Trigonal Fe3CoPdNi from first principles

The starting structure is that of CoFe (Pm-3m), with 1/3 of the Co replaced by Pd and 1/3 of the Co replaced by Ni in one ordered arrangement.

Method
The geometry is from PBEsol (VASP, 500 eV cutoff) under symmetry constraints. Single-point runs followed with the hybrid HSE06 (our DFT code).

Computing times, on virtual CPUs of a shared AMD EPYC server
Method | k-points | One run
PBEsol (VASP) | 11×11×8 | not given
MS-PBEl (VASP) | 11×11×8 | not given
r2SCAN (our DFT code) | 11×11×8 | 1.7 min on 1 CPU
HSE06 (our DFT code) | 9×9×7 | 71 s on 12 CPUs
HISS (our DFT code) | 9×9×7 | 76 s on 12 CPUs
PBEsol+DMFT (w2dynamics) | 14×14×10 | not given
One run is the wall time to compute the 6-atom cell from scratch, at fixed geometry with those k-points, plus any analysis of its bands, orbitals and charges, which differs between methods. DMFT's k-points and times are for primitive cells, which can have fewer atoms, and one run covers its bands and all the iterations of its loop.

The anisotropy is the energy with the spins across an axis, as a mean over such directions, less that with them along it. Here that axis is the crystal's main axis of symmetry. It is the spin-orbit part alone, with no dipolar or shape energy, for a perfectly ordered crystal at 0 K, from the magnetic force theorem on a finer k-mesh than the one listed (in the first method, 19×19×13). In tests on 17 metals, PBEsol gave the measured sign for 16, but came within a factor of two for only 10. HSE06 tends to make a metal's bands too wide and its moments too large, so a GGA is often nearer to measurement. Bulk Fe3CoPdNi was computed with parallel spins. At its relaxed geometry under PBEsol, the lower of two antiparallel starts ends about 35 meV per magnetic atom higher, and no other order was tried.

Structure
data_Fe3CoPdNi
_symmetry_space_group_name_H-M 'P3m1'
_symmetry_Int_Tables_number 156
_cell_length_a 4.024
_cell_length_b 4.024
_cell_length_c 4.997
_cell_angle_alpha 90
_cell_angle_beta 90
_cell_angle_gamma 120
loop_
_atom_site_label
_atom_site_fract_x
_atom_site_fract_y
_atom_site_fract_z
Fe1 0 0 0.0019
Fe2 0.3333 0.6667 0.807
Fe3 0.6667 0.3333 0.1881
Co1 0.6667 0.3333 0.7177
Ni1 0.3333 0.6667 0.2857
Pd1 0 0 0.4997

Properties
Property | PBEsol | HSE06
Formation energy (eV/atom) | 0.031 | n/a
Spin moment per atom (μB) | 1.76 | 1.97
Volume per atom (Å³) | 11.68 | n/a
Magnetocrystalline anisotropy (positive for an easy axis), in meV/atom | 0.007 | n/a

It has no band gap in PBEsol, and the states at the Fermi level are mainly Fe d and Co d. It has none in HSE06 or HISS either. Dynamical mean-field theory (PBEsol+DMFT in w2dynamics; U = 7.3 eV and J = 0.88 eV on Co d; U = 6.6 eV and J = 0.82 eV on Fe d; U = 8.5 eV and J = 0.93 eV on Ni d; U = 5.1 eV and J = 0.7 eV on Pd d) describes the paramagnet at 600 K. Such results depend on U and J. The paramagnet is a bad metal, in which d electrons of Fe scatter too strongly to form quasiparticles, so it has no mass enhancement. It has unscreened d moments of up to 2.4 μB.

Stability
At 0 K, the machine-learned potential PET-OMat-S finds no imaginary vibration in a supercell of 48 atoms. In PBEsol it is unstable against its elements.